Crystal record: Sr3Sc4O9 (R-3)

Sr3Sc4O9 was derived from Ba3Lu4O9 (R3) by replacing Lu by Sc, then replacing Ba by Sr.

Method
The geometry is from HSE06 (our DFT code, 420 eV cutoff) under symmetry constraints. Single-point runs followed with G0W0@HSE06 (VASP). Values from r2SCAN (our DFT code) follow a separate relaxation.

Computing times, on virtual CPUs of a shared AMD EPYC server
Method | k-points | One run
HSE06 (our DFT code) | 3×3×3 | 71 s on 1 CPU
r2SCAN (our DFT code) | 5×5×5 | 60 s on 1 CPU
r2SCAN+rVV10 (our DFT code) | 5×5×5 | 31 s on 1 CPU
M06-SX (VASP) | 3×3×3 | not given
G0W0@HSE06 (VASP) | 2×2×2 | not given
evGW@r2SCAN (VASP) | 2×2×2 | not given
One run is the wall time to compute the 16-atom cell from scratch, at fixed geometry with those k-points, plus any analysis of its bands, orbitals and charges, which differs between methods. Semilocal runs correct the energies, forces and stresses of HSE06 (our DFT code) for a coarse k-mesh, and a single run's time leaves them out.

The G0W0@HSE06 gap is rough, as its basis and k-mesh aren't fully converged. The HSE06 k-mesh is coarse, which can put its gap about 0.05 eV off.

Properties
Property | Method and value
Band gap (eV) | HSE06 gives 5.27, G0W0@HSE06 gives 5.70, r2SCAN gives 4.22
Formation energy (eV/atom) | HSE06 gives −3.384, r2SCAN gives −3.543
Volume per atom (Å³) | HSE06 gives 13.64, r2SCAN gives 13.69
Harmonic-mean electron mass (m_e) | r2SCAN gives 0.858
Harmonic-mean hole mass (m_e) | r2SCAN gives 1.19

In HSE06 the gap is direct. evGW@r2SCAN tends to overestimate gaps. The self-consistent evGW@r2SCAN in the program VASP gives a band gap of 6.30 eV. EV93 in the program VASP disagrees on the harmonic-mean electron mass, giving 1.355 m_e.

Stability
At 0 K, HSE06 finds it unstable, with imaginary vibration at the zone centre (down to 126i cm⁻¹).

Structure
{"space_group": "R-3 (No. 148, hexagonal axes)", "abc_angstrom": [5.664, 5.664, 23.574], "angles": [90, 90, 120], "sites": [["O", "9e", 0, 0.5, 0], ["O", "18f", 0.3206, 0.0855, 0.2217], ["Sr", "6c", 0, 0, 0.4163], ["Sr", "3a", 0, 0, 0], ["Sc", "6c", 0, 0, 0.2812], ["Sc", "6c", 0, 0, 0.1571]]}